Tetragonal Hf3WO8 from first principles

Hf3WO8 was derived from Hf3TiO8 (P-4m2; itself made from HfO2 by substitution) by replacing Ti by W.

How was it computed?
PBEsol: plane-wave DFT (GPAW), gave the structure
PET-OMat-S: machine-learned potential, relaxed for itself
PBE: plane-wave DFT (our DFT code), relaxed for itself

Computing times, on virtual CPUs of a shared Intel Xeon (Granite Rapids) server
Method | k-points | One run
PBEsol (GPAW) | 9×9×3 | not given
PBE (our DFT code) | 9×9×3 | 33 s on 1 CPU
r2SCAN (VASP) | 9×9×3 | not given
HSE06 (our DFT code) | 5×5×2 | 5.5 min on 2 CPUs
PET-OMat-S | n/a | under 1 s on 1 CPU
One run is the wall time to compute the 12-atom cell from scratch, at fixed geometry with those k-points, plus any analysis of its bands, orbitals and charges, which differs between methods.

The density of states is a broadened average over interpolated bands, and can be 20% or more from the value at the Fermi level itself.

Where are the atoms?
{"space_group": "P-4m2 (No. 115)", "abc_angstrom": [3.558, 3.558, 10.004], "angles": [90, 90, 90], "sites": [["O", "2g", 0, 0.5, 0.1113], ["O", "2g", 0.5, 0, 0.1436], ["O", "2g", 0.5, 0, 0.3966], ["O", "2g", 0, 0.5, 0.3687], ["W", "1c", 0.5, 0.5, 0.5], ["Hf", "1b", 0.5, 0.5, 0], ["Hf", "2e", 0, 0, 0.2547]]}

What is known of its stability?
At 0 K, PET-OMat-S finds no imaginary vibration in a supercell of 48 atoms.

What does the calculation predict?
Property | PBEsol | PET-OMat-S | PBE
Formation energy (eV/atom) | −2.991 | n/a | −2.864
Volume per atom (Å³) | 10.55 | 11.01 | 11.03
Bulk modulus (GPa) | n/a | 187 | n/a
Density of states within 0.4 eV of E_F (states/eV per atom) | 0.31 | n/a | 0.32

It has no band gap in PBEsol, and the states at the Fermi level are mainly W d.